Tetragonal FeCo2NiN from first principles

This crystal was built from FeCo2PdN (P4/mmm) by replacing Pd by Ni.

How was it computed?
Structure relaxed by r2SCAN in our DFT code. Relaxed separately: the hybrid HSE06 (our DFT code) and PBEsol (our DFT code).

Computing times, on virtual CPUs of a shared AMD EPYC server
Method | k-points | One run
r2SCAN (our DFT code) | 11×11×10 | 64 s on 1 CPU
PBEsol (our DFT code) | 11×11×10 | 43 s on 1 CPU
r2SCAN+rVV10 (our DFT code) | 11×11×10 | 39 s on 1 CPU
TM (VASP) | 11×11×10 | not given
HSE06 (our DFT code) | 9×9×8 | 37 s on 8 CPUs
PBEsol+DMFT (w2dynamics) | 16×16×16 | not given
One run is the wall time to compute the 5-atom cell from scratch, at fixed geometry with those k-points, plus any analysis of its bands, orbitals and charges, which differs between methods. DMFT's k-points and times are for primitive cells, which can have fewer atoms, and one run covers its bands and all the iterations of its loop.

r2SCAN tends to overstate a metal's moments. HSE06 tends to make a metal's bands too wide and its moments too large, so a GGA is often nearer to measurement. Bulk FeCo2NiN was computed with parallel spins. At its relaxed geometry under PBEsol, the lower of two antiparallel starts ends about 85 meV per magnetic atom higher, and no other order was tried. That test may not hold for r2SCAN, which finds much larger moments.

Where are the atoms?
data_FeCo2NiN
_symmetry_space_group_name_H-M 'P4/mmm'
_symmetry_Int_Tables_number 123
_cell_length_a 3.685
_cell_length_b 3.685
_cell_length_c 3.797
_cell_angle_alpha 90
_cell_angle_beta 90
_cell_angle_gamma 90
loop_
_atom_site_label
_atom_site_fract_x
_atom_site_fract_y
_atom_site_fract_z
N1 0 0 0.5
Fe1 0 0 0
Co1 0 0.5 0.5
Ni1 0.5 0.5 0

What does the calculation predict?
Property | Method and value
Formation energy (eV/atom) | r2SCAN gives −0.020, HSE06 gives −0.123, PBEsol gives −0.063
Spin moment per atom (μB) | r2SCAN gives 1.34, HSE06 gives 1.44, PBEsol gives 1.16
Volume per atom (Å³) | r2SCAN gives 10.31, HSE06 gives 10.71, PBEsol gives 9.96
Bulk modulus (GPa) | HSE06 gives 182, PBEsol gives 236

It has no band gap in r2SCAN, and the states at the Fermi level are mainly Co d and Ni d. It has none in HSE06 either. Dynamical mean-field theory (PBEsol+DMFT in w2dynamics; U = 8.1 eV and J = 0.88 eV on Co d; U = 7.2 eV and J = 0.82 eV on Fe d; U = 8.9 eV and J = 0.93 eV on Ni d; a static U of 6 eV on N p) describes the paramagnet at 600 K. Such results depend on U and J, and some true Mott insulators stay metals. The paramagnet is a bad metal, in which d electrons of Fe scatter too strongly to form quasiparticles, so it has no mass enhancement. It has unscreened d moments of up to 2.1 μB.

What is known of its stability?
At 0 K, r2SCAN finds no imaginary vibration at the zone centre.